Relaxed structures: BaSnS2

Biaxial strain was applied to BaSnS2 in the (010) plane. Positive strain is tensile. The atoms and the rest of the lattice relaxed, so that the only stress is the imposed one.

BaSnS2 (P21/c), +1% biaxial strain in the (010) plane, relaxed in LDA (GPAW):
{"group": "P2_1/c", "cell": {"a": 6.054, "b": 11.803, "c": 6.206, "beta": 97.59}, "sites": [["Ba", "4e", 0.0736, 0.6165, 0.2661], ["S", "4e", 0.1347, 0.6257, 0.7733], ["S", "4e", 0.4144, 0.1557, 0.1045], ["Sn", "4e", 0.4471, 0.1314, 0.6918]]}

BaSnS2 (P21/c), +2% biaxial strain in the (010) plane, relaxed in LDA (GPAW):
{"group": "P2_1/c", "cell": {"a": 6.114, "b": 11.727, "c": 6.267, "beta": 97.59}, "sites": [["Ba", "4e", 0.0771, 0.6161, 0.269], ["S", "4e", 0.1369, 0.6253, 0.7752], ["S", "4e", 0.4137, 0.1551, 0.1021], ["Sn", "4e", 0.4483, 0.1311, 0.6929]]}

BaSnS2 (P21/c), +3% biaxial strain in the (010) plane, relaxed in LDA (GPAW):
{"group": "P2_1/c", "cell": {"a": 6.174, "b": 11.649, "c": 6.329, "beta": 97.59}, "sites": [["Ba", "4e", 0.0811, 0.6155, 0.272], ["S", "4e", 0.139, 0.625, 0.7769], ["S", "4e", 0.413, 0.1546, 0.0993], ["Sn", "4e", 0.4496, 0.1307, 0.6936]]}

BaSnS2 (P21/c), +3% biaxial strain in the (010) plane, other dimensions held, relaxed in LDA (GPAW):
{"group": "P2_1/c", "cell": {"a": 6.174, "b": 11.871, "c": 6.329, "beta": 97.59}, "sites": [["Ba", "4e", 0.0707, 0.6183, 0.266], ["S", "4e", 0.1323, 0.6242, 0.7708], ["S", "4e", 0.4219, 0.1575, 0.1059], ["Sn", "4e", 0.4552, 0.1313, 0.701]]}
